Relaxed structures: MoSe2

Sheets with different numbers of (0001) layers were taken from layered MoSe2, stacked as in the bulk. Each sheet stands free in vacuum, and its atoms and in-plane lattice relaxed.

A sheet of MoSe2 (R3m), 1 layer, relaxed in r2SCAN+D3(BJ) (VASP):
3
Lattice="3.3043 0 0 -1.6521 2.8616 0 0 0 16.3503" pbc="T T F"
Se 0 1.908 6.517
Mo 1.652 0.954 8.175
Se 0 1.908 9.834

A sheet of MoSe2 (R3m), 1 layer, relaxed in r2SCAN+rVV10 (VASP):
3
Lattice="3.3068 0 0 -1.6534 2.8638 0 0 0 16.3503" pbc="T T F"
Se 0 1.909 6.517
Mo 1.653 0.955 8.175
Se 0 1.909 9.834

A sheet of MoSe2 (R3m), 2 layers, relaxed in r2SCAN+D3(BJ) (VASP):
6
Lattice="3.3045 0 0 -1.6522 2.8618 0 0 0 22.8357" pbc="T T F"
Se 0 1.908 6.501
Mo 1.652 0.954 8.159
Se 0 1.908 9.816
Se 0 0 13.02
Mo 0 1.908 14.677
Se 0 0 16.335

A sheet of MoSe2 (R3m), 2 layers, relaxed in r2SCAN+rVV10 (VASP):
6
Lattice="3.3087 0 0 -1.6543 2.8654 0 0 0 22.8357" pbc="T T F"
Se 0 1.91 6.474
Mo 1.655 0.955 8.132
Se 0 1.91 9.79
Se 0 0 13.046
Mo 0 1.91 14.705
Se 0 0 16.363

A sheet of MoSe2 (R3m), 4 layers, relaxed in r2SCAN+D3(BJ) (VASP):
12
Lattice="3.3044 0 0 -1.6522 2.8617 0 0 0 35.8063" pbc="T T F"
Se -0.001 1.909 6.47
Mo 1.651 0.955 8.129
Se -0.001 1.909 9.786
Se 0 0 12.987
Mo 0 1.908 14.644
Se 0 0 16.3
Se 1.654 0.953 19.506
Mo -1.651 2.861 21.164
Se 1.654 0.953 22.82
Se 0.002 1.907 26.02
Mo 1.654 0.953 27.678
Se 0.002 1.907 29.336

A sheet of MoSe2 (R3m), 4 layers, relaxed in r2SCAN+rVV10 (VASP):
12
Lattice="3.3109 0 0 -1.6555 2.8674 0 0 0 35.8063" pbc="T T F"
Se -0.001 1.912 6.431
Mo 1.655 0.956 8.089
Se -0.001 1.912 9.746
Se 0 0 12.98
Mo 0 1.912 14.638
Se 0 0 16.295
Se 1.657 0.955 19.513
Mo -1.654 2.867 21.171
Se 1.657 0.955 22.828
Se 0.002 1.91 26.059
Mo 1.657 0.955 27.717
Se 0.002 1.91 29.374
